Relaxed structures: TiMo6Al

One point defect at a time was put into TiMo6Al: Mo vacancy (next to 2 Al, 4 Mo and 2 Ti); Mo vacancy (next to 3 Al, 10 Mo and 1 Ti). The perfect cell has 24 atoms. Its lattice was held, and the atoms relaxed.

A neutral Mo vacancy (next to 2 Al, 4 Mo and 2 Ti) in TiMo6Al (C2/m), 24-atom cell, relaxed in r2SCAN:
23
Lattice="4.9454 -4.734 -0.0161 -4.9454 -4.734 0.0161 3.9057 0 -7.9507" pbc="T T T"
Mo 1.044 -6.33 -6.937
Mo 6.013 -4.734 -6.943
Mo 1.044 -3.138 -6.937
Mo 2.963 -7.867 -5.941
Mo 2.964 -4.734 -5.937
Mo 2.963 -1.601 -5.941
Mo 4.867 -6.323 -5.02
Mo -0.095 -4.734 -5.028
Mo 4.867 -3.145 -5.02
Ti -2.983 -4.734 -3.96
Ti 1.905 -6.272 -3.905
Ti 1.905 -3.196 -3.905
Mo -0.949 -6.28 -2.895
Mo 3.984 -4.734 -2.932
Mo -0.949 -3.188 -2.895
Mo 0.933 -7.89 -2.012
Mo 0.933 -1.578 -2.012
Mo 2.866 -6.314 -1.046
Mo -2.09 -4.734 -1.015
Mo 2.866 -3.154 -1.046
Al 0.042 -6.235 -0.059
Al 0.042 -3.233 -0.059
Al 4.939 -4.734 -0.018

A neutral Mo vacancy (next to 2 Al, 4 Mo and 2 Ti) in TiMo6Al (C2/m), 24-atom cell, relaxed in PBEsol:
23
Lattice="4.9144 -4.7031 -0.0146 -4.9144 -4.7031 0.0146 3.8789 0 -7.8929" pbc="T T T"
Mo 1.031 -6.288 -6.886
Mo 5.973 -4.703 -6.887
Mo 1.031 -3.118 -6.886
Mo 2.944 -7.813 -5.891
Mo 2.943 -4.703 -5.891
Mo 2.944 -1.593 -5.891
Mo 4.842 -6.281 -4.975
Mo -0.087 -4.703 -4.984
Mo 4.842 -3.125 -4.975
Ti 1.896 -6.23 -3.877
Ti -2.964 -4.703 -3.933
Ti 1.896 -3.176 -3.877
Mo -0.95 -6.239 -2.88
Mo 3.953 -4.703 -2.917
Mo -0.95 -3.167 -2.88
Mo 0.928 -7.84 -2.002
Mo 0.928 -1.566 -2.002
Mo 2.847 -6.272 -1.036
Mo -2.082 -4.703 -1.008
Mo 2.847 -3.134 -1.036
Al 0.043 -6.186 -0.071
Al 0.043 -3.22 -0.071
Al 4.903 -4.703 -0.014

A neutral Mo vacancy (next to 3 Al, 10 Mo and 1 Ti) in TiMo6Al (C2/m), 24-atom cell, relaxed in r2SCAN:
23
Lattice="4.9454 -4.734 -0.0161 -4.9454 -4.734 0.0161 3.9057 0 -7.9507" pbc="T T T"
Al 8.82 -4.734 -7.948
Mo 1.038 -6.284 -6.968
Mo 5.98 -4.734 -6.952
Mo 1.038 -3.184 -6.968
Mo 2.963 -7.878 -5.95
Mo 2.963 -1.59 -5.95
Mo 2.964 -4.734 -5.933
Mo 4.901 -6.317 -5.028
Mo -0.062 -4.734 -5.029
Mo 4.901 -3.151 -5.028
Ti 1.96 -6.312 -3.977
Ti 1.96 -3.156 -3.977
Ti -2.982 -4.734 -3.942
Mo -0.956 -6.314 -2.905
Mo 3.99 -4.734 -2.927
Mo -0.956 -3.154 -2.905
Mo 0.944 -7.892 -1.976
Mo 0.941 -4.734 -2.039
Mo 0.944 -1.576 -1.976
Mo 2.852 -6.307 -1.017
Mo 2.852 -3.161 -1.017
Al -0.029 -6.276 -0.011
Al -0.029 -3.192 -0.011

A neutral Mo vacancy (next to 3 Al, 10 Mo and 1 Ti) in TiMo6Al (C2/m), 24-atom cell, relaxed in PBEsol:
23
Lattice="4.9144 -4.7031 -0.0146 -4.9144 -4.7031 0.0146 3.8789 0 -7.8929" pbc="T T T"
Al 8.763 -4.703 -7.889
Mo 1.023 -6.244 -6.92
Mo 5.937 -4.703 -6.9
Mo 1.023 -3.163 -6.92
Mo 2.942 -7.826 -5.901
Mo 2.943 -4.703 -5.877
Mo 2.942 -1.58 -5.901
Mo 4.874 -6.276 -4.984
Mo -0.055 -4.703 -4.987
Mo 4.874 -3.131 -4.984
Ti 1.949 -6.272 -3.948
Ti -2.962 -4.703 -3.912
Ti 1.949 -3.134 -3.948
Mo -0.954 -6.27 -2.89
Mo 3.964 -4.703 -2.907
Mo -0.954 -3.136 -2.89
Mo 0.947 -7.843 -1.962
Mo 0.942 -4.703 -2.033
Mo 0.947 -1.563 -1.962
Mo 2.839 -6.265 -1.011
Mo 2.839 -3.141 -1.011
Al -0.046 -6.224 -0.02
Al -0.046 -3.182 -0.02
